Relaxed structures: ZnCd3Se4

One point defect at a time was put into ZnCd3Se4: Se vacancy; H interstitial. The perfect cell has 32 atoms. Its lattice was held, and the atoms relaxed.

A neutral Se vacancy in ZnCd3Se4 (P-43m), 32-atom cell, relaxed in PBE:
{"group": "R3m", "cell": {"a": 17.191, "c": 10.527}, "sites": [["Cd", "9b", 0.0843, 0.1686, 0.1645], ["Cd", "9b", 0.1243, 0.0621, 0.8343], ["Cd", "18c", 0.0011, 0.255, 0.5068], ["Se", "9b", 0.0813, 0.1626, 0.4211], ["Se", "9b", 0.1679, 0.3359, 0.0714], ["Se", "9b", 0.1741, 0.0871, 0.086], ["Se", "18c", 0.0047, 0.2427, 0.7603], ["Zn", "3a", 0, 0, 0.4398], ["Zn", "9b", 0.0019, 0.501, 0.4958]]}

A neutral H interstitial in ZnCd3Se4 (P-43m), 32-atom cell, relaxed in r2SCAN:
{"group": "R3m", "cell": {"a": 17.012, "c": 10.418}, "sites": [["Cd", "9b", 0.0902, 0.1803, 0.41], ["Cd", "9b", 0.1683, 0.0841, 0.0868], ["Cd", "18c", 0.0021, 0.2528, 0.7533], ["H", "3a", 0, 0, 0.6053], ["Se", "3a", 0, 0, 0.4626], ["Se", "9b", 0.088, 0.176, 0.1583], ["Se", "9b", 0.162, 0.081, 0.8317], ["Se", "9b", 0.1669, 0.3338, 0.8494], ["Se", "18c", 0.0875, 0.4119, 0.1667], ["Zn", "3a", 0, 0, 0.8136], ["Zn", "9b", 0.1673, 0.3346, 0.0849]]}

A neutral H interstitial in ZnCd3Se4 (P-43m), 32-atom cell, relaxed in PBE:
{"group": "R3m", "cell": {"a": 17.191, "c": 10.527}, "sites": [["Cd", "9b", 0.0902, 0.1803, 0.4099], ["Cd", "9b", 0.1683, 0.0841, 0.0873], ["Cd", "18c", 0.0023, 0.2527, 0.753], ["H", "3a", 0, 0, 0.6029], ["Se", "3a", 0, 0, 0.4608], ["Se", "9b", 0.0879, 0.1759, 0.1587], ["Se", "9b", 0.1622, 0.0811, 0.8325], ["Se", "9b", 0.1669, 0.3338, 0.8489], ["Se", "18c", 0.0872, 0.4121, 0.1666], ["Zn", "3a", 0, 0, 0.8161], ["Zn", "9b", 0.1674, 0.3347, 0.0849]]}
